Relaxed structures: FeCo2NiB4

Biaxial strain was applied to FeCo2NiB4 in the (010) plane. Positive strain is tensile. Indices refer to the conventional cell of the ordered crystal (Pm). The atoms and the rest of the lattice relaxed, so that the only stress is the imposed one.

FeCo2NiB4 (Pm), relaxed in LDA (Quantum ESPRESSO):
{"group": "Pm", "cell": {"a": 3.87, "b": 3.029, "c": 5.056, "beta": 90.99}, "sites": [["B", "1a", 0.1255, 0, 0.4751], ["B", "1a", 0.3816, 0, 0.9594], ["B", "1b", 0.6256, 0.5, 0.03], ["B", "1b", 0.8725, 0.5, 0.5362], ["Co", "1a", 0.626, 0, 0.3252], ["Co", "1a", 0.8736, 0, 0.821], ["Fe", "1b", 0.3699, 0.5, 0.6776], ["Ni", "1b", 0.1254, 0.5, 0.1755]]}

FeCo2NiB4 (Pm), -2% biaxial strain in the (010) plane, relaxed in LDA (Quantum ESPRESSO):
{"group": "Pm", "cell": {"a": 3.792, "b": 3.089, "c": 4.955, "beta": 90.99}, "sites": [["B", "1a", 0.1282, 0, 0.4747], ["B", "1a", 0.3795, 0, 0.9593], ["B", "1b", 0.6274, 0.5, 0.0305], ["B", "1b", 0.8702, 0.5, 0.5359], ["Co", "1a", 0.6267, 0, 0.3253], ["Co", "1a", 0.8724, 0, 0.821], ["Fe", "1b", 0.3691, 0.5, 0.6777], ["Ni", "1b", 0.1266, 0.5, 0.1754]]}

FeCo2NiB4 (Pm), -1% biaxial strain in the (010) plane, relaxed in LDA (Quantum ESPRESSO):
{"group": "Pm", "cell": {"a": 3.831, "b": 3.059, "c": 5.006, "beta": 90.99}, "sites": [["B", "1a", 0.1268, 0, 0.4749], ["B", "1a", 0.3806, 0, 0.9593], ["B", "1b", 0.6264, 0.5, 0.0302], ["B", "1b", 0.8714, 0.5, 0.5361], ["Co", "1a", 0.6263, 0, 0.3253], ["Co", "1a", 0.873, 0, 0.821], ["Fe", "1b", 0.3695, 0.5, 0.6776], ["Ni", "1b", 0.1259, 0.5, 0.1755]]}

FeCo2NiB4 (Pm), +1% biaxial strain in the (010) plane, relaxed in LDA (Quantum ESPRESSO):
{"group": "Pm", "cell": {"a": 3.908, "b": 3.0, "c": 5.107, "beta": 90.99}, "sites": [["B", "1a", 0.1243, 0, 0.4751], ["B", "1a", 0.3823, 0, 0.9596], ["B", "1b", 0.625, 0.5, 0.0297], ["B", "1b", 0.8733, 0.5, 0.5363], ["Co", "1a", 0.6259, 0, 0.3249], ["Co", "1a", 0.874, 0, 0.821], ["Fe", "1b", 0.3703, 0.5, 0.6776], ["Ni", "1b", 0.1249, 0.5, 0.1758]]}

FeCo2NiB4 (Pm), +2% biaxial strain in the (010) plane, relaxed in LDA (Quantum ESPRESSO):
{"group": "Pm", "cell": {"a": 3.947, "b": 2.969, "c": 5.158, "beta": 90.99}, "sites": [["B", "1a", 0.123, 0, 0.475], ["B", "1a", 0.3828, 0, 0.96], ["B", "1b", 0.6247, 0.5, 0.0296], ["B", "1b", 0.8738, 0.5, 0.5363], ["Co", "1a", 0.6259, 0, 0.3244], ["Co", "1a", 0.8745, 0, 0.8211], ["Fe", "1b", 0.3708, 0.5, 0.6776], ["Ni", "1b", 0.1246, 0.5, 0.176]]}

FeCo2NiB4 (Pm), +2% biaxial strain in the (010) plane, other dimensions held, relaxed in LDA (Quantum ESPRESSO):
{"group": "Pm", "cell": {"a": 3.947, "b": 3.029, "c": 5.158, "beta": 90.99}, "sites": [["B", "1a", 0.1234, 0, 0.4759], ["B", "1a", 0.3837, 0, 0.9596], ["B", "1b", 0.624, 0.5, 0.0291], ["B", "1b", 0.8742, 0.5, 0.5362], ["Co", "1a", 0.6261, 0, 0.325], ["Co", "1a", 0.8739, 0, 0.8204], ["Fe", "1b", 0.37, 0.5, 0.6779], ["Ni", "1b", 0.1247, 0.5, 0.1758]]}
